Relaxed structures from a DFT study of Cl on N's site in BN (F-43m)

They can include metastable forms and reference structures, such as a clean host or a free molecule. Learned potentials proposed many of the starting structures, and made any amorphous part.

A periodic cell (B64ClN63, charge -2), relaxed in r2SCAN:
128
Lattice="-7.2194 0 7.2194 0 7.2194 7.2194 -7.2194 7.2194 0" pbc="T T T"
B -5.418 3.611 1.809
B -1.836 3.627 1.803
B -3.601 5.406 1.805
B -0.38 2.192 2.189
B -5.053 6.837 2.187
N -2.764 2.708 2.704
N -4.487 4.469 2.675
N -6.415 6.314 2.703
N -8.188 8.102 2.737
B -0.295 3.338 3.332
B -5.139 5.692 3.331
B -1.832 1.819 3.609
B -7.215 3.632 3.633
B -3.638 3.606 3.6
B -7.248 7.214 3.602
N -4.529 2.713 4.505
N -2.718 4.515 4.505
N -8.143 6.316 4.512
N -9.958 8.117 4.511
N -6.326 8.124 4.497
N -6.386 4.465 4.555
N -4.478 6.347 4.556
N -8.174 9.903 4.557
B -3.609 1.812 5.387
B -1.81 3.613 5.413
B -5.456 3.65 5.371
B -7.218 5.389 5.392
B -3.624 5.418 5.413
B -9.037 7.219 5.407
B -5.419 7.215 5.409
B -7.233 9.033 5.408
N -6.321 2.724 6.292
N -8.143 4.515 6.32
N -4.523 4.518 6.307
N -9.932 6.322 6.31
N -6.326 6.316 6.308
N -2.717 6.316 6.31
N -11.718 8.139 6.283
N -8.131 8.121 6.312
N -4.522 8.128 6.311
N -9.937 9.934 6.31
N -6.328 9.932 6.308
N -8.129 11.73 6.307
B -5.315 1.926 7.082
B -0.119 7.104 7.082
B -10.837 3.621 7.216
B -7.24 3.616 7.219
B -3.607 3.628 7.204
B -12.632 5.415 7.218
B -9.035 5.409 7.216
B -5.427 5.415 7.208
B -1.826 5.402 7.203
B -10.831 7.218 7.215
B -7.228 7.217 7.207
B -3.622 7.223 7.211
B -9.031 9.027 7.211
B -5.425 9.033 7.206
B -1.821 9.031 7.217
B -7.225 10.834 7.209
N -8.175 2.744 8.092
N -9.936 4.515 8.098
N -6.327 4.512 8.119
N -11.697 6.287 8.09
N -8.125 6.323 8.108
N -4.523 6.319 8.114
Cl -13.546 8.125 8.107
N -9.93 8.124 8.115
N -6.327 8.126 8.113
N -2.723 8.125 8.115
N -8.13 9.93 8.114
N -4.529 9.927 8.108
N -11.713 9.95 8.092
N -9.935 11.735 8.112
N -6.325 11.738 8.118
N -8.159 13.517 8.092
B -5.414 3.615 9.029
B -7.235 5.419 9.028
B -3.623 5.417 9.024
B -9.017 7.216 9.023
B -5.428 7.218 9.021
B -1.824 7.224 9.021
B -10.829 9.025 9.021
B -7.226 9.032 9.022
B -3.636 9.034 9.023
B -9.03 10.831 9.024
B -7.238 12.634 9.029
N -8.167 4.562 9.894
N -9.89 6.323 9.924
N -6.325 6.319 9.921
N -8.123 8.128 9.919
N -4.529 8.121 9.918
N -13.457 9.936 9.923
N -9.931 9.932 9.918
N -6.327 9.931 9.921
N -11.732 11.738 9.92
N -8.141 11.731 9.919
N -9.942 13.537 9.917
N -11.683 8.145 9.957
B -9.017 5.425 10.82
B -10.817 7.215 10.832
B -7.227 7.214 10.821
B -3.624 7.222 10.831
B -12.624 9.035 10.821
B -9.028 9.028 10.83
B -5.425 9.035 10.821
B -10.841 10.832 10.827
B -9.032 12.637 10.827
B -12.659 12.617 10.853
N -8.124 6.317 11.724
N -9.913 8.133 11.732
N -6.326 8.124 11.721
N -11.73 9.933 11.731
N -8.142 9.919 11.726
N -9.936 11.735 11.727
N -11.731 13.549 11.725
N -13.487 11.783 11.775
B -9.044 7.217 12.608
B -5.421 7.221 12.616
B -10.835 9.032 12.628
B -7.231 9.028 12.616
B -9.034 10.831 12.634
B -12.654 10.86 12.611
B -14.417 12.599 12.59
B -10.838 12.638 12.635
N -8.154 8.111 13.502
N -9.939 9.927 13.53
N -11.729 11.734 13.539
N -13.552 13.525 13.51

A periodic cell (B140ClN139, charge +2), relaxed in r2SCAN:
280
Lattice="0 -10.829 -7.2194 10.829 7.2194 0 7.2194 0 10.829" pbc="T T T"
Cl 0.903 -9.927 -6.317
N 2.733 -8.097 -6.328
N 9.902 -4.536 -6.328
B 3.639 -9.026 -5.415
B 1.804 -7.19 -5.416
B 5.421 -7.217 -5.415
B 7.212 -5.417 -5.415
B 8.994 -3.607 -5.416
B 10.656 -1.631 -5.241
N 2.732 -9.938 -4.487
N 0.891 -8.097 -4.487
N 4.513 -8.124 -4.513
N 2.706 -6.316 -4.514
N 6.317 -6.317 -4.511
N 4.512 -4.511 -4.511
N 8.121 -4.509 -4.514
N 6.314 -2.706 -4.511
N 9.902 -2.695 -4.488
B 1.803 -9.025 -3.58
B 3.61 -7.219 -3.609
B 7.222 -7.219 -3.609
B 1.804 -5.408 -3.607
B 5.413 -5.414 -3.609
B 9.023 -5.414 -3.609
B 3.61 -3.608 -3.609
B 7.21 -3.608 -3.606
B 10.829 -3.607 -3.58
B 5.411 -1.803 -3.607
B 8.986 -1.789 -3.572
B 10.815 0.037 -3.572
N 2.706 -8.123 -2.706
N 6.318 -8.121 -2.708
N 4.51 -6.32 -2.709
N 8.124 -6.314 -2.709
N 2.708 -4.512 -2.707
N 6.316 -4.512 -2.708
N 9.928 -4.509 -2.708
N 4.51 -2.705 -2.704
N 8.111 -2.705 -2.697
N 11.731 -2.706 -2.702
N 6.313 -0.901 -2.703
N 9.918 -0.894 -2.696
N 8.118 0.905 -2.704
N 11.731 0.912 -2.697
B 3.612 -9.025 -1.798
B 5.415 -7.219 -1.806
B 3.61 -5.416 -1.804
B 7.219 -5.413 -1.806
B 10.83 -5.414 -1.8
B 1.804 -3.617 -1.806
B 5.414 -3.61 -1.803
B 9.021 -3.606 -1.798
B 12.636 -3.613 -1.794
B 3.61 -1.806 -1.804
B 7.211 -1.802 -1.795
B 10.824 -1.798 -1.791
B 5.419 0 -1.805
B 9.016 0.008 -1.792
B 12.633 0.003 -1.796
B 7.218 1.805 -1.805
B 10.825 1.81 -1.796
N 4.512 -8.121 -0.903
N 8.123 -8.121 -0.905
N 2.708 -6.318 -0.901
N 6.317 -6.317 -0.903
N 9.928 -6.312 -0.906
N 4.512 -4.513 -0.902
N 8.122 -4.509 -0.905
N 11.732 -4.511 -0.903
N 2.706 -2.708 -0.899
N 6.314 -2.707 -0.899
N 9.926 -2.704 -0.902
N 13.534 -2.707 -0.904
N 0.891 -0.928 -0.926
N 4.511 -0.901 -0.898
N 8.118 -0.901 -0.898
N 11.731 -0.901 -0.9
N 6.316 0.902 -0.901
N 9.924 0.906 -0.898
N 8.117 2.705 -0.902
N 11.731 2.708 -0.899
N 9.918 4.501 -0.908
B 5.413 -9.025 -0.007
B 3.61 -7.22 0.003
B 7.222 -7.216 -0.009
B 5.416 -5.416 0
B 9.027 -5.405 -0.007
B 12.634 -5.415 -0.002
B 3.613 -3.619 0.002
B 7.221 -3.608 0.001
B 10.829 -3.606 0.002
B 14.433 -3.613 -0.006
B 1.804 -1.835 0.003
B 5.421 -1.808 0.004
B 9.023 -1.803 0.005
B 12.632 -1.803 0.004
B 3.639 0 0.003
B 7.221 0 0.004
B 10.826 0.002 0.005
B 5.426 1.807 -0.004
B 9.021 1.803 0.003
B 12.634 1.8 0.002
B 7.213 3.603 -0.003
B 10.823 3.597 -0.001
B 8.987 5.378 -0.013
N 6.32 -8.124 0.901
N 4.515 -6.319 0.904
N 8.124 -6.308 0.892
N 11.734 -6.314 0.899
N 2.708 -4.515 0.904
N 6.321 -4.515 0.903
N 9.929 -4.508 0.899
N 13.534 -4.512 0.897
N 4.522 -2.718 0.905
N 8.122 -2.707 0.903
N 11.732 -2.705 0.901
N 15.332 -2.708 0.892
N 2.731 -0.928 0.916
N 6.318 -0.903 0.906
N 9.927 -0.902 0.903
N 13.536 -0.902 0.903
N 4.518 0.902 0.904
N 8.12 0.903 0.905
N 11.731 0.903 0.904
N 6.315 2.705 0.903
N 9.924 2.707 0.904
N 8.111 4.503 0.902
N 11.731 4.506 0.904
B 7.222 -9.026 1.775
B 5.415 -7.219 1.804
B 9.04 -7.182 1.767
B 3.612 -5.418 1.807
B 7.223 -5.408 1.802
B 10.837 -5.402 1.796
B 5.425 -3.618 1.808
B 9.027 -3.605 1.804
B 12.633 -3.607 1.802
B 16.208 -3.623 1.768
B 3.647 -1.843 1.821
B 7.224 -1.806 1.808
B 10.828 -1.804 1.806
B 14.432 -1.804 1.802
B 5.428 -0.006 1.812
B 9.025 -0.001 1.806
B 12.631 0 1.806
B 7.223 1.803 1.807
B 10.827 1.8 1.807
B 9.021 3.602 1.805
B 12.638 3.595 1.811
B 10.83 5.385 1.805
B 1.978 -0.174 1.979
N 6.293 -9.938 2.683
N 8.135 -8.098 2.683
N 6.321 -6.319 2.709
N 9.935 -6.306 2.699
N 4.517 -4.516 2.709
N 8.125 -4.512 2.707
N 11.735 -4.508 2.705
N 15.331 -4.518 2.699
N 6.321 -2.711 2.709
N 9.928 -2.707 2.707
N 13.536 -2.706 2.705
N 4.524 -0.911 2.716
N 8.122 -0.903 2.708
N 11.731 -0.902 2.707
N 15.342 -0.904 2.709
N 6.319 0.901 2.709
N 9.926 0.902 2.708
N 13.536 0.902 2.707
N 8.122 2.707 2.709
N 11.731 2.705 2.709
N 9.928 4.512 2.706
N 13.544 4.5 2.715
N 11.743 6.293 2.732
B 9.198 -8.851 3.437
B 7.222 -7.191 3.61
B 10.867 -7.182 3.595
B 5.415 -5.41 3.611
B 9.031 -5.401 3.604
B 12.64 -5.406 3.605
B 7.223 -3.608 3.61
B 10.831 -3.605 3.607
B 14.427 -3.611 3.604
B 5.427 -1.814 3.618
B 9.026 -1.805 3.609
B 12.63 -1.803 3.608
B 16.214 -1.806 3.611
B 3.647 -0.015 3.647
B 7.224 -0.003 3.612
B 10.829 -0.001 3.61
B 14.431 0.003 3.61
B 5.424 1.803 3.613
B 9.025 1.802 3.61
B 12.634 1.802 3.612
B 10.829 3.601 3.613
B 14.447 3.598 3.617
B 12.647 5.377 3.647
N 8.123 -6.312 4.512
N 11.742 -6.307 4.511
N 6.318 -4.513 4.513
N 9.929 -4.51 4.512
N 13.538 -4.509 4.512
N 4.515 -2.712 4.515
N 8.124 -2.709 4.513
N 11.732 -2.706 4.511
N 15.335 -2.706 4.512
N 6.321 -0.905 4.516
N 9.927 -0.903 4.512
N 13.535 -0.901 4.512
N 17.122 -0.878 4.523
N 4.523 0.901 4.523
N 8.123 0.901 4.513
N 11.731 0.902 4.512
N 15.332 0.911 4.512
N 9.927 2.707 4.512
N 13.536 2.707 4.514
N 11.732 4.503 4.521
N 13.543 6.309 4.522
B 7.216 -5.404 5.417
B 10.832 -5.406 5.413
B 5.415 -3.612 5.415
B 9.026 -3.606 5.413
B 12.63 -3.607 5.414
B 7.222 -1.809 5.413
B 10.829 -1.804 5.412
B 14.425 -1.799 5.419
B 5.423 -0.005 5.421
B 9.027 -0.002 5.411
B 12.631 0.002 5.414
B 16.206 0.037 5.428
B 7.222 1.804 5.41
B 10.831 1.804 5.412
B 14.432 1.811 5.417
B 9.026 3.611 5.411
B 12.636 3.603 5.421
B 14.445 5.406 5.423
N 8.122 -4.514 6.315
N 6.317 -2.712 6.315
N 9.928 -2.707 6.317
N 8.123 -0.905 6.317
N 11.731 -0.903 6.317
N 15.33 -0.895 6.324
N 6.32 0.902 6.319
N 9.928 0.902 6.315
N 13.536 0.904 6.316
N 17.139 0.912 6.324
N 11.733 2.706 6.317
N 15.339 2.708 6.317
N 13.537 4.51 6.318
N 15.342 6.313 6.317
B 7.217 -3.617 7.213
B 9.025 -1.809 7.212
B 7.218 -0.006 7.208
B 10.832 0 7.211
B 14.428 0.007 7.227
B 9.031 1.809 7.205
B 12.64 1.807 7.213
B 16.235 1.813 7.225
B 10.836 3.618 7.208
B 14.438 3.609 7.219
B 16.239 5.405 7.21
N 8.122 -2.718 8.113
N 6.311 -0.911 8.112
N 9.925 -0.901 8.122
N 8.123 0.902 8.116
N 11.741 0.902 8.113
N 9.935 2.715 8.11
N 13.538 2.708 8.119
N 17.143 2.707 8.123
N 15.338 4.509 8.119
B 7.206 -1.843 8.989
B 9.024 0 8.995
B 10.866 1.818 8.987
B 12.643 3.615 9.015
B 16.235 3.6 9.019
B 14.43 5.41 9.015
N 9.951 0.913 9.903
N 11.742 2.714 9.919
N 13.536 4.513 9.923
B 17.875 7.046 10.656

A periodic cell (B140ClN139), relaxed in r2SCAN:
280
Lattice="0 -10.829 -7.2194 10.829 7.2194 0 7.2194 0 10.829" pbc="T T T"
Cl 0.916 -9.912 -6.33
N 2.734 -8.094 -6.276
N 9.892 -4.546 -6.32
B 3.617 -9.016 -5.415
B 1.814 -7.21 -5.416
B 5.408 -7.21 -5.421
B 7.209 -5.418 -5.412
B 8.996 -3.613 -5.409
B 10.674 -1.669 -5.259
N 2.724 -9.947 -4.478
N 0.881 -8.103 -4.479
N 4.512 -8.124 -4.506
N 2.704 -6.315 -4.507
N 6.317 -6.317 -4.507
N 4.511 -4.509 -4.507
N 8.116 -4.513 -4.509
N 6.313 -2.707 -4.509
N 9.892 -2.702 -4.479
B 1.799 -9.028 -3.587
B 3.608 -7.219 -3.614
B 7.216 -7.219 -3.607
B 1.806 -5.412 -3.609
B 5.41 -5.415 -3.609
B 9.019 -5.416 -3.606
B 3.609 -3.609 -3.609
B 7.207 -3.609 -3.604
B 10.823 -3.612 -3.583
B 5.41 -1.803 -3.606
B 8.986 -1.797 -3.574
B 10.815 0.025 -3.579
N 2.703 -8.124 -2.705
N 6.316 -8.123 -2.706
N 4.508 -6.318 -2.706
N 8.121 -6.315 -2.708
N 2.705 -4.512 -2.703
N 6.312 -4.513 -2.706
N 9.923 -4.51 -2.706
N 4.508 -2.708 -2.703
N 8.106 -2.706 -2.695
N 11.726 -2.71 -2.699
N 6.313 -0.905 -2.702
N 9.914 -0.896 -2.692
N 8.118 0.902 -2.704
N 11.728 0.909 -2.696
B 3.61 -9.026 -1.8
B 5.414 -7.218 -1.805
B 9.023 -7.218 -1.802
B 3.608 -5.416 -1.804
B 7.216 -5.414 -1.803
B 10.825 -5.416 -1.798
B 1.802 -3.615 -1.804
B 5.411 -3.61 -1.803
B 9.016 -3.608 -1.798
B 12.634 -3.616 -1.795
B 3.608 -1.801 -1.803
B 7.206 -1.803 -1.795
B 10.821 -1.801 -1.794
B 5.406 0.008 -1.812
B 9.013 0.004 -1.793
B 12.631 0 -1.799
B 7.212 1.803 -1.804
B 10.823 1.807 -1.797
N 4.509 -8.122 -0.903
N 8.118 -8.121 -0.908
N 2.705 -6.319 -0.9
N 6.312 -6.316 -0.905
N 9.927 -6.308 -0.912
N 4.508 -4.513 -0.901
N 8.119 -4.507 -0.908
N 11.731 -4.512 -0.903
N 2.702 -2.711 -0.897
N 6.311 -2.709 -0.897
N 9.924 -2.704 -0.903
N 13.533 -2.708 -0.902
N 0.88 -0.936 -0.919
N 4.51 -0.907 -0.897
N 8.116 -0.903 -0.896
N 11.728 -0.902 -0.899
N 6.318 0.897 -0.901
N 9.922 0.904 -0.896
N 8.116 2.703 -0.901
N 11.727 2.705 -0.897
N 9.914 4.497 -0.904
B 5.415 -9.023 -0.002
B 3.61 -7.22 0.002
B 7.229 -7.209 0.003
B 5.416 -5.416 0
B 9.018 -5.414 0.001
B 12.631 -5.419 0.002
B 3.609 -3.617 0.003
B 7.218 -3.611 0.001
B 10.825 -3.608 0.001
B 14.433 -3.613 -0.003
B 1.799 -1.829 0.006
B 5.414 -1.806 0.002
B 9.019 -1.805 0.004
B 12.632 -1.805 0.004
B 3.616 0 -0.007
B 7.214 -0.001 0.002
B 10.824 -0.001 0.005
B 5.427 1.814 -0.011
B 9.016 1.802 0.005
B 12.632 1.8 0.003
B 7.206 3.602 0
B 10.82 3.598 0.002
B 8.987 5.38 -0.005
N 6.313 -8.124 0.9
N 4.511 -6.319 0.904
N 8.12 -6.3 0.884
N 11.735 -6.314 0.897
N 2.705 -4.517 0.906
N 6.316 -4.513 0.902
N 9.928 -4.501 0.893
N 13.534 -4.512 0.898
N 4.516 -2.719 0.907
N 8.119 -2.706 0.903
N 11.731 -2.705 0.901
N 15.332 -2.709 0.895
N 2.723 -0.936 0.925
N 6.313 -0.904 0.906
N 9.924 -0.903 0.904
N 13.535 -0.902 0.904
N 4.508 0.904 0.902
N 8.118 0.9 0.907
N 11.729 0.901 0.905
N 6.317 2.704 0.909
N 9.922 2.704 0.907
N 8.108 4.499 0.905
N 11.726 4.502 0.909
B 7.221 -9.016 1.797
B 5.42 -7.221 1.805
B 7.231 -5.42 1.794
B 10.832 -5.392 1.802
B 5.421 -3.619 1.806
B 9.024 -3.611 1.803
B 12.634 -3.609 1.805
B 16.214 -3.622 1.78
B 3.634 -1.837 1.818
B 7.218 -1.807 1.807
B 10.827 -1.807 1.807
B 14.434 -1.806 1.805
B 5.414 0 1.805
B 9.021 -0.002 1.808
B 12.631 -0.003 1.807
B 7.216 1.805 1.809
B 10.825 1.799 1.809
B 14.441 1.8 1.807
B 9.016 3.601 1.809
B 12.634 3.596 1.813
B 10.822 5.387 1.811
B 9.11 -7.267 1.852
B 1.94 -0.154 1.96
N 6.285 -9.948 2.69
N 8.079 -8.098 2.682
N 6.315 -6.317 2.708
N 9.941 -6.25 2.696
N 4.514 -4.518 2.709
N 8.12 -4.508 2.706
N 11.741 -4.501 2.705
N 15.33 -4.52 2.703
N 6.317 -2.711 2.709
N 9.927 -2.707 2.707
N 13.537 -2.705 2.707
N 4.518 -0.911 2.716
N 8.121 -0.904 2.709
N 11.73 -0.904 2.708
N 15.34 -0.905 2.71
N 6.315 0.9 2.71
N 9.924 0.9 2.71
N 13.535 0.899 2.708
N 8.12 2.705 2.712
N 11.729 2.702 2.71
N 9.923 4.506 2.711
N 13.54 4.497 2.718
N 11.735 6.283 2.74
B 9.439 -8.609 3.193
B 10.789 -7.259 3.532
B 7.222 -7.212 3.601
B 5.418 -5.416 3.607
B 9.038 -5.398 3.597
B 12.632 -5.415 3.614
B 7.222 -3.612 3.608
B 10.831 -3.611 3.609
B 14.429 -3.613 3.61
B 5.423 -1.812 3.616
B 9.025 -1.808 3.61
B 12.631 -1.806 3.611
B 16.222 -1.809 3.614
B 3.635 -0.013 3.641
B 7.22 -0.002 3.611
B 10.828 -0.003 3.612
B 14.434 -0.001 3.612
B 5.418 1.807 3.611
B 9.022 1.801 3.614
B 12.633 1.799 3.614
B 10.826 3.6 3.617
B 14.444 3.597 3.616
B 12.639 5.378 3.645
N 8.125 -6.32 4.509
N 11.748 -6.299 4.516
N 6.319 -4.516 4.512
N 9.929 -4.507 4.516
N 13.54 -4.507 4.514
N 4.515 -2.713 4.515
N 8.123 -2.709 4.514
N 11.732 -2.707 4.513
N 15.334 -2.709 4.517
N 6.319 -0.905 4.517
N 9.926 -0.906 4.512
N 13.534 -0.904 4.513
N 17.114 -0.884 4.533
N 4.519 0.9 4.524
N 8.12 0.899 4.513
N 11.731 0.899 4.512
N 15.333 0.907 4.512
N 9.925 2.704 4.513
N 13.537 2.703 4.513
N 11.73 4.499 4.523
N 13.54 6.305 4.525
B 7.222 -5.416 5.411
B 10.839 -5.417 5.407
B 5.417 -3.615 5.414
B 9.028 -3.611 5.414
B 12.63 -3.61 5.417
B 7.222 -1.808 5.416
B 10.83 -1.806 5.416
B 14.426 -1.802 5.421
B 5.421 -0.003 5.422
B 9.027 -0.003 5.416
B 12.632 -0.002 5.417
B 16.213 0.024 5.427
B 7.22 1.806 5.416
B 10.83 1.802 5.417
B 14.434 1.804 5.417
B 12.636 3.598 5.422
B 14.443 5.405 5.424
N 8.121 -4.517 6.316
N 6.317 -2.713 6.316
N 9.926 -2.708 6.319
N 8.122 -0.905 6.32
N 11.731 -0.907 6.316
N 15.327 -0.898 6.327
N 6.319 0.901 6.321
N 9.928 0.896 6.312
N 13.538 0.901 6.314
N 17.138 0.908 6.324
N 11.739 2.704 6.31
N 15.341 2.706 6.315
N 13.538 4.508 6.318
N 15.342 6.312 6.319
B 7.217 -3.619 7.215
B 9.027 -1.806 7.217
B 7.224 0 7.22
B 10.839 0.007 7.224
B 14.425 0.003 7.227
B 9.037 1.815 7.202
B 12.632 1.798 7.222
B 16.236 1.808 7.223
B 10.831 3.611 7.199
B 14.438 3.604 7.219
B 16.241 5.406 7.215
N 8.119 -2.72 8.116
N 6.311 -0.911 8.116
N 9.924 -0.908 8.122
N 8.125 0.904 8.124
N 11.747 0.898 8.106
N 9.939 2.718 8.054
N 13.545 2.706 8.114
N 17.142 2.703 8.124
N 15.34 4.508 8.12
B 7.206 -1.837 9
B 9.033 0 9.017
B 12.653 3.61 9.021
B 16.233 3.599 9.022
B 14.43 5.41 9.021
B 10.784 1.885 9.068
N 9.951 0.859 9.902
N 11.797 2.719 9.915
N 13.543 4.517 9.925
B 17.893 7.064 10.694

A periodic cell (B140ClN139, charge -2), relaxed in r2SCAN:
280
Lattice="0 -10.829 -7.2194 10.829 7.2194 0 7.2194 0 10.829" pbc="T T T"
Cl 0.885 -9.929 -6.317
N 2.743 -8.055 -6.299
N 9.88 -4.544 -6.329
B 3.604 -9.007 -5.405
B 1.806 -7.203 -5.42
B 5.411 -7.215 -5.405
B 7.213 -5.417 -5.412
B 9.001 -3.61 -5.415
B 10.687 -1.686 -5.296
N 2.706 -9.841 -4.502
N 0.871 -8.086 -4.491
N 4.517 -8.109 -4.503
N 2.703 -6.303 -4.509
N 6.32 -6.311 -4.507
N 4.514 -4.502 -4.507
N 8.119 -4.513 -4.512
N 6.318 -2.71 -4.516
N 9.884 -2.696 -4.482
B 1.815 -9.013 -3.605
B 3.611 -7.219 -3.61
B 7.22 -7.216 -3.6
B 1.803 -5.409 -3.61
B 5.415 -5.412 -3.608
B 9.024 -5.417 -3.606
B 3.61 -3.605 -3.608
B 7.215 -3.61 -3.609
B 10.83 -3.618 -3.6
B 8.993 -1.8 -3.587
B 10.816 0.027 -3.592
N 2.708 -8.107 -2.703
N 6.334 -8.101 -2.7
N 4.512 -6.31 -2.706
N 8.124 -6.31 -2.705
N 2.704 -4.51 -2.708
N 6.316 -4.508 -2.708
N 9.922 -4.512 -2.706
N 4.511 -2.709 -2.709
N 8.114 -2.709 -2.7
N 11.732 -2.707 -2.711
N 6.33 -0.921 -2.709
N 9.916 -0.896 -2.702
N 8.115 0.9 -2.706
N 11.725 0.915 -2.699
B 3.645 -9.035 -1.82
B 5.419 -7.214 -1.802
B 9.024 -7.218 -1.8
B 3.609 -5.415 -1.807
B 7.221 -5.408 -1.806
B 10.827 -5.423 -1.803
B 1.802 -3.613 -1.804
B 5.413 -3.607 -1.806
B 9.024 -3.609 -1.806
B 12.643 -3.618 -1.801
B 3.609 -1.803 -1.802
B 7.212 -1.807 -1.805
B 10.829 -1.804 -1.808
B 5.394 0.01 -1.834
B 9.013 0.001 -1.801
B 12.638 0.001 -1.806
B 7.202 1.798 -1.802
B 10.821 1.809 -1.8
N 4.515 -8.097 -0.885
N 8.121 -8.114 -0.901
N 2.704 -6.314 -0.901
N 6.317 -6.304 -0.903
N 9.924 -6.308 -0.908
N 4.51 -4.516 -0.91
N 8.122 -4.501 -0.909
N 11.726 -4.514 -0.901
N 2.7 -2.719 -0.905
N 6.317 -2.709 -0.904
N 9.926 -2.703 -0.907
N 13.536 -2.705 -0.906
N 0.871 -0.938 -0.924
N 4.514 -0.916 -0.906
N 8.118 -0.903 -0.902
N 11.729 -0.899 -0.906
N 6.312 0.898 -0.901
N 9.918 0.903 -0.9
N 8.113 2.7 -0.901
N 11.724 2.706 -0.899
N 9.911 4.498 -0.905
B 5.419 -9.013 -0.004
B 3.615 -7.213 0.001
B 7.223 -7.204 -0.003
B 5.417 -5.407 -0.002
B 9.022 -5.402 -0.009
B 12.628 -5.422 0
B 3.611 -3.619 -0.003
B 7.218 -3.605 -0.005
B 10.829 -3.609 -0.006
B 14.431 -3.609 -0.016
B 1.802 -1.82 0.008
B 5.409 -1.811 -0.004
B 9.02 -1.803 -0.003
B 12.637 -1.806 -0.011
B 3.604 -0.019 -0.002
B 7.205 -0.002 -0.001
B 10.824 -0.001 -0.002
B 5.407 1.805 -0.003
B 9.013 1.802 0.005
B 12.631 1.802 -0.001
B 7.205 3.6 0.003
B 10.82 3.603 0.004
B 8.989 5.386 -0.005
N 6.316 -8.109 0.903
N 4.512 -6.307 0.904
N 8.111 -6.276 0.883
N 11.73 -6.317 0.901
N 2.702 -4.523 0.9
N 6.319 -4.507 0.901
N 9.926 -4.497 0.894
N 13.532 -4.513 0.897
N 4.527 -2.746 0.889
N 8.12 -2.704 0.899
N 11.731 -2.703 0.897
N 15.328 -2.703 0.888
N 2.739 -0.969 0.888
N 6.315 -0.907 0.899
N 9.924 -0.903 0.9
N 13.533 -0.899 0.898
N 4.501 0.9 0.907
N 8.116 0.899 0.905
N 11.727 0.898 0.901
N 6.313 2.705 0.911
N 9.919 2.702 0.908
N 8.106 4.499 0.905
N 11.722 4.5 0.909
B 7.224 -9.01 1.795
B 5.416 -7.21 1.801
B 9.033 -7.187 1.784
B 3.609 -5.414 1.806
B 7.22 -5.401 1.795
B 10.83 -5.397 1.799
B 5.418 -3.615 1.801
B 9.024 -3.604 1.8
B 12.633 -3.61 1.797
B 16.211 -3.612 1.772
B 3.623 -1.843 1.811
B 7.214 -1.803 1.805
B 10.827 -1.805 1.801
B 14.434 -1.802 1.794
B 5.409 -0.007 1.816
B 9.017 -0.002 1.807
B 12.632 -0.002 1.802
B 7.206 1.801 1.815
B 10.821 1.796 1.809
B 9.014 3.6 1.812
B 12.633 3.588 1.816
B 10.823 5.4 1.815
B 2.186 -0.377 2.196
N 6.272 -9.935 2.672
N 8.091 -8.067 2.666
N 6.313 -6.306 2.703
N 9.932 -6.255 2.701
N 4.514 -4.518 2.708
N 8.118 -4.498 2.705
N 11.736 -4.501 2.702
N 15.327 -4.517 2.698
N 6.323 -2.713 2.708
N 9.926 -2.704 2.705
N 13.536 -2.705 2.698
N 4.558 -0.954 2.684
N 8.12 -0.903 2.709
N 11.73 -0.904 2.704
N 15.336 -0.898 2.701
N 6.313 0.901 2.715
N 9.92 0.897 2.71
N 13.531 0.9 2.705
N 8.117 2.703 2.713
N 11.72 2.692 2.71
N 9.916 4.501 2.71
N 13.536 4.45 2.717
N 11.697 6.265 2.752
B 9.408 -8.647 3.222
B 3.33 -0.3 3.34
B 7.218 -7.204 3.6
B 10.848 -7.181 3.607
B 5.413 -5.41 3.604
B 9.028 -5.392 3.6
B 12.639 -5.405 3.61
B 7.217 -3.605 3.608
B 10.831 -3.607 3.606
B 14.432 -3.61 3.602
B 5.422 -1.801 3.614
B 9.022 -1.802 3.611
B 12.634 -1.807 3.604
B 16.222 -1.8 3.603
B 7.208 0.001 3.615
B 10.826 -0.004 3.612
B 14.433 0.003 3.605
B 5.399 1.793 3.647
B 9.015 1.8 3.618
B 12.628 1.799 3.616
B 10.82 3.594 3.622
B 14.434 3.59 3.616
B 12.634 5.379 3.634
N 8.118 -6.306 4.507
N 11.751 -6.274 4.528
N 6.314 -4.511 4.51
N 9.926 -4.5 4.515
N 13.543 -4.505 4.51
N 4.51 -2.713 4.516
N 8.121 -2.704 4.514
N 11.733 -2.71 4.506
N 15.334 -2.705 4.506
N 6.32 -0.901 4.519
N 9.925 -0.904 4.513
N 13.536 -0.906 4.503
N 17.104 -0.869 4.52
N 8.119 0.9 4.518
N 11.727 0.895 4.512
N 15.332 0.912 4.504
N 9.917 2.697 4.516
N 13.531 2.694 4.519
N 11.713 4.472 4.533
N 4.585 0.969 4.589
N 13.505 6.265 4.568
B 7.214 -5.408 5.41
B 10.835 -5.401 5.418
B 5.407 -3.609 5.413
B 9.023 -3.604 5.415
B 12.636 -3.608 5.412
B 7.213 -1.798 5.417
B 10.832 -1.807 5.412
B 14.432 -1.802 5.413
B 5.402 0.035 5.406
B 9.024 0.001 5.424
B 12.634 -0.006 5.415
B 16.212 0.027 5.414
B 7.219 1.813 5.423
B 10.826 1.798 5.427
B 14.431 1.801 5.414
B 12.625 3.589 5.428
B 14.435 5.413 5.428
N 8.116 -4.511 6.315
N 6.311 -2.71 6.316
N 9.925 -2.708 6.316
N 8.121 -0.903 6.323
N 11.734 -0.924 6.298
N 15.331 -0.898 6.318
N 6.336 0.909 6.341
N 9.927 0.898 6.319
N 13.55 0.895 6.299
N 17.132 0.914 6.319
N 11.73 2.693 6.32
N 15.335 2.705 6.317
N 13.532 4.499 6.326
N 15.339 6.318 6.321
B 7.212 -3.612 7.215
B 9.028 -1.802 7.22
B 12.635 -1.805 7.217
B 7.225 0.009 7.225
B 10.861 0.012 7.236
B 14.427 -0.003 7.218
B 9.038 1.814 7.218
B 12.616 1.765 7.236
B 16.23 1.808 7.221
B 10.828 3.603 7.209
B 14.425 3.599 7.222
B 16.234 5.417 7.211
N 8.115 -2.719 8.115
N 6.308 -0.908 8.116
N 9.926 -0.916 8.119
N 11.801 0.831 8.052
N 8.129 0.906 8.132
N 13.536 2.698 8.123
N 17.136 2.706 8.122
N 9.9 2.755 8.07
N 15.335 4.507 8.121
B 7.205 -1.83 9.004
B 9.036 -0.007 9.024
B 12.64 3.602 9.023
B 16.229 3.602 9.024
B 14.428 5.41 9.018
B 10.553 2.101 9.298
N 9.928 0.817 9.924
N 13.54 4.517 9.926
N 11.779 2.755 9.955
B 17.903 7.102 10.705
